Relaxed structures: ZnSiO3

A uniaxial stress strained ZnSiO3 along [1-100]. Positive strain is tensile. Indices refer to the conventional cell of the ordered crystal (R-3). The atoms and the rest of the lattice relaxed, so that the only stress is the imposed one.

ZnSiO3 (R-3), -1.5% uniaxial strain along [1-100], relaxed in PBE:
{"group": "P-1", "cell": {"a": 4.756, "b": 4.76, "c": 5.41, "alpha": 115.02, "beta": 91.78, "gamma": 118.92}, "sites": [["O", "2i", 0.0392, 0.4825, 0.2831], ["O", "2i", 0.2012, 0.1464, 0.7134], ["O", "2i", 0.4355, 0.2421, 0.2886], ["Si", "2i", 0.1621, 0.3203, 0.483], ["Zn", "2i", 0.3623, 0.7424, 0.109]]}

ZnSiO3 (R-3), -0.75% uniaxial strain along [1-100], relaxed in PBE:
{"group": "P-1", "cell": {"a": 4.78, "b": 4.781, "c": 5.418, "alpha": 90.8, "beta": 115.72, "gamma": 119.47}, "sites": [["O", "2i", 0.1495, 0.9534, 0.7131], ["O", "2i", 0.2415, 0.8015, 0.2845], ["O", "2i", 0.4855, 0.4357, 0.2859], ["Si", "2i", 0.3212, 0.1616, 0.4826], ["Zn", "2i", 0.2569, 0.6311, 0.8908]]}

ZnSiO3 (R-3), +0.75% uniaxial strain along [1-100], relaxed in PBE:
{"group": "P-1", "cell": {"a": 4.789, "b": 4.826, "c": 5.407, "alpha": 116.06, "beta": 90.13, "gamma": 119.73}, "sites": [["O", "2i", 0.0453, 0.4839, 0.2844], ["O", "2i", 0.198, 0.1483, 0.7133], ["O", "2i", 0.4385, 0.2422, 0.2856], ["Si", "2i", 0.1602, 0.3204, 0.4825], ["Zn", "2i", 0.3701, 0.7446, 0.1111]]}

ZnSiO3 (R-3), +1.5% uniaxial strain along [1-100], relaxed in PBE:
{"group": "P-1", "cell": {"a": 4.774, "b": 4.848, "c": 5.392, "alpha": 115.78, "beta": 90.48, "gamma": 119.42}, "sites": [["O", "2i", 0.0432, 0.4839, 0.2831], ["O", "2i", 0.1987, 0.1452, 0.7123], ["O", "2i", 0.4386, 0.2445, 0.2861], ["Si", "2i", 0.1599, 0.3193, 0.4826], ["Zn", "2i", 0.3689, 0.7489, 0.1124]]}

ZnSiO3 (R-3), +1.5% uniaxial strain along [1-100], other dimensions held, relaxed in PBE:
{"group": "P-1", "cell": {"a": 4.804, "b": 4.858, "c": 5.433, "alpha": 63.65, "beta": 63.76, "gamma": 60.37}, "sites": [["O", "2i", 0.0453, 0.8024, 0.7145], ["O", "2i", 0.1985, 0.5625, 0.2866], ["O", "2i", 0.4374, 0.0452, 0.7143], ["Si", "2i", 0.1604, 0.162, 0.5173], ["Zn", "2i", 0.3697, 0.3699, 0.8861]]}
